Computed properties of Pb3ZrNb2O9 (P4/mmm)

Pb3ZrNb2O9 was derived from Pb3ZrTi2O9 (P4/mmm; itself made from PbTiO3 by substitution) by replacing Ti by Nb.

Method
VASP relaxed the cell in r2SCAN, with PBE PAW potentials (O, Zr_sv, Nb_sv, Pb_d), a 520 eV cutoff, Gaussian smearing of 0.1 eV. A copy was also relaxed with the machine-learned potential SevenNet-l3i5.

Computing times, on virtual CPUs of a shared Intel Xeon server
Method | k-points | One run
r2SCAN (VASP) | 8×8×3 | 3.7 min on 4 CPUs
rSCAN (VASP) | 8×8×3 | 2.8 min on 6 CPUs
SevenNet-l3i5 | n/a | under 1 s on 1 CPU
One run is the wall time to compute the 15-atom cell from scratch, at fixed geometry with those k-points, plus any analysis of its bands, orbitals and charges, which differs between methods.

A machine-learned potential finds that this structure, once disturbed, distorts and gains at least 9 meV per atom. The density of states is a broadened average over interpolated bands, and can be 20% or more from the value at the Fermi level itself.

Structure
The crystal is tetragonal, P4/mmm (No. 123), with a = 4.090 Å, c = 12.300 Å. Its sites are O 2h (1/2, 1/2, 0.3285), 2e (0, 1/2, 1/2), 4i (0, 1/2, 0.1628), 1c (1/2, 1/2, 0); Nb 2h (1/2, 1/2, 0.1632); Zr 1d (1/2, 1/2, 1/2); Pb 2g (0, 0, 0.3330), 1a (0, 0, 0).

Stability
At 0 K, SevenNet-l3i5 finds it unstable, with imaginary vibration at the zone centre (down to 93i cm⁻¹).

Properties
Method | Formation energy (eV/atom) | Volume per atom (Å³) | Density of states within 0.4 eV of E_F (states/eV per atom)
r2SCAN | −2.379 | 13.72 | 0.29
SevenNet-l3i5 | −2.071 | 14.30 | n/a

It has no band gap in r2SCAN, and the states at the Fermi level are mainly Nb d.